Relaxed structures: NiAl

In NiAl, every Ni atom was replaced by Co, Ru or Rh. Each began in the structure of NiAl, and the atoms and the lattice relaxed within its symmetry.

RuAl (Pm-3m), relaxed in LDA (VASP):
{"group": "Pm-3m", "cell": {"a": 2.958}, "sites": [["Al", "1b", 0.5, 0.5, 0.5], ["Ru", "1a", 0, 0, 0]]}

RhAl (Pm-3m), relaxed in LDA (VASP):
{"group": "Pm-3m", "cell": {"a": 2.953}, "sites": [["Al", "1b", 0.5, 0.5, 0.5], ["Rh", "1a", 0, 0, 0]]}

RuAl (Pm-3m), held on the lattice of NiAl, relaxed in LDA (VASP):
{"group": "Pm-3m", "cell": {"a": 2.836}, "sites": [["Al", "1b", 0.5, 0.5, 0.5], ["Ru", "1a", 0, 0, 0]]}
